Relaxed structures: PdRuSi

Biaxial strain was applied to PdRuSi in the (0001) plane. Positive strain is tensile. Indices refer to the conventional cell of the ordered crystal (P-62m). The atoms and the rest of the lattice relaxed, so that the only stress is the imposed one.

PdRuSi (P-62m), -1% biaxial strain in the (0001) plane, spin-polarized, relaxed in PBEsol (VASP):
{"group": "P-62m", "cell": {"a": 6.171, "c": 3.721}, "sites": [["Pd", "3g", 0, 0.6001, 0.5], ["Ru", "3f", 0, 0.2579, 0], ["Si", "1b", 0, 0, 0.5], ["Si", "2c", "1/3", "2/3", 0]]}

PdRuSi (P-62m), +1% biaxial strain in the (0001) plane, spin-polarized, relaxed in PBEsol (VASP):
{"group": "P-62m", "cell": {"a": 6.296, "c": 3.614}, "sites": [["Pd", "3g", 0, 0.6023, 0.5], ["Ru", "3f", 0, 0.2591, 0], ["Si", "1b", 0, 0, 0.5], ["Si", "2c", "1/3", "2/3", 0]]}

PdRuSi (P-62m), +2% biaxial strain in the (0001) plane, spin-polarized, relaxed in PBEsol (VASP):
{"group": "P-62m", "cell": {"a": 6.358, "c": 3.559}, "sites": [["Pd", "3g", 0, 0.6032, 0.5], ["Ru", "3f", 0, 0.2599, 0], ["Si", "1b", 0, 0, 0.5], ["Si", "2c", "1/3", "2/3", 0]]}

PdRuSi (P-62m), +2% biaxial strain in the (0001) plane, other dimensions held, spin-polarized, relaxed in PBEsol (VASP):
{"group": "P-62m", "cell": {"a": 6.358, "c": 3.667}, "sites": [["Pd", "3g", 0, 0.6034, 0.5], ["Ru", "3f", 0, 0.2592, 0], ["Si", "1b", 0, 0, 0.5], ["Si", "2c", "1/3", "2/3", 0]]}
